Relaxed structures: NiCO3

In NiCO3, every Ni atom was replaced by Mg, Fe or Co. Each began in the structure of NiCO3, and the atoms and the lattice relaxed within its symmetry.

NiCO3 (R-3c), spin-polarized, relaxed in PBE (Quantum ESPRESSO):
{"group": "R-3c", "cell": {"a": 4.634, "c": 14.905}, "sites": [["C", "6a", 0, 0, 0.25], ["Ni", "6b", 0, 0, 0], ["O", "18e", 0, 0.2795, 0.75]]}

MgCO3 (R-3c), relaxed in PBE (Quantum ESPRESSO):
{"group": "R-3c", "cell": {"a": 4.688, "c": 15.222}, "sites": [["C", "6a", 0, 0, 0.25], ["Mg", "6b", 0, 0, 0], ["O", "18e", 0, 0.2763, 0.75]]}

FeCO3 (R-3c), spin-polarized, not the ground state, relaxed in PBE (Quantum ESPRESSO):
{"group": "R-3c", "cell": {"a": 4.721, "c": 15.37}, "sites": [["C", "6a", 0, 0, 0.25], ["Fe", "6b", 0, 0, 0], ["O", "18e", 0, 0.275, 0.75]]}
